Relaxed structures: TiO2

In TiO2, one Ti atom in 10 was replaced by Ga, Nb or Ta. All runs used one cell of 30 atoms, in which the atoms and the lattice relaxed.

Ga substituting for Ti in TiO2 (I41/amd), 1 in 10, relaxed in PBEsol (VASP):
{"group": "I-4", "cell": {"a": 8.45, "c": 9.547}, "sites": [["Ga", "2a", 0, 0, 0], ["O", "4e", 0, 0, 0.2114], ["O", "4f", 0, 0.5, 0.542], ["O", "8g", 0.0991, 0.8007, 0.4582], ["O", "8g", 0.1008, 0.3015, 0.2913], ["O", "8g", 0.1009, 0.7985, 0.0418], ["O", "8g", 0.1019, 0.3011, 0.7091], ["Ti", "2d", 0, 0.5, 0.75], ["Ti", "8g", 0.0979, 0.8011, 0.2519], ["Ti", "8g", 0.1054, 0.3014, 0.5004]]}

Ta substituting for Ti in TiO2 (I41/amd), 1 in 10, relaxed in PBEsol (VASP):
{"group": "I-4", "cell": {"a": 8.505, "c": 9.543}, "sites": [["O", "4e", 0, 0, 0.2104], ["O", "4f", 0, 0.5, 0.5413], ["O", "8g", 0.0993, 0.3001, 0.2918], ["O", "8g", 0.1005, 0.3008, 0.7074], ["O", "8g", 0.1008, 0.7986, 0.0428], ["O", "8g", 0.1009, 0.7998, 0.4592], ["Ta", "2a", 0, 0, 0], ["Ti", "2d", 0, 0.5, 0.75], ["Ti", "8g", 0.0959, 0.3004, 0.5004], ["Ti", "8g", 0.1031, 0.7964, 0.2546]]}
